Relaxed structures: BiSb3Te6

In a sheet of BiSb3Te6, every Te atom was replaced by S or Se. Each began in the structure of BiSb3Te6, and the atoms and the in-plane lattice relaxed within its symmetry.

A sheet of BiSb3Te6, relaxed in PBE (VASP):
10
Lattice="4.3216 0 0 -2.1608 12.3171 0 0 0 16.4126" pbc="T T F"
Te 0 8.961 5.99
Bi 2.161 10.902 6.458
Te 2.161 1.358 6.67
Sb 0 3.764 7.097
Te 2.161 5.914 7.119
Sb 2.161 0.914 9.438
Te 2.161 11.071 9.44
Te 0 3.316 9.848
Sb 2.161 6.132 9.984
Te 0 8.037 10.216

A sheet of BiSb3S6, relaxed in PBE (VASP):
10
Lattice="3.8641 0 0 -1.932 10.2188 0 0 0 16.4283" pbc="T T F"
S 0 7.629 5.192
Bi 1.932 9.275 5.685
S 1.932 1.484 6.873
Sb 0 3.511 7.577
S 1.932 8.926 8.288
S 1.932 5.194 8.386
Sb 1.932 0.386 9.07
S 0 2.415 9.757
Sb 1.932 4.843 10.881
S 0 6.424 11.266

A sheet of BiSb3Se6, relaxed in PBE (VASP):
10
Lattice="4.0285 0 0 -2.0143 10.7848 0 0 0 16.6125" pbc="T T F"
Se 0 8.02 5.216
Bi 2.014 9.755 5.802
Se 2.014 1.534 6.836
Sb 0 3.664 7.637
Se 2.014 5.526 8.336
Se 2.014 9.378 8.536
Sb 2.014 0.458 9.192
Se 0 2.589 9.976
Sb 2.014 5.128 10.964
Se 0 6.806 11.445
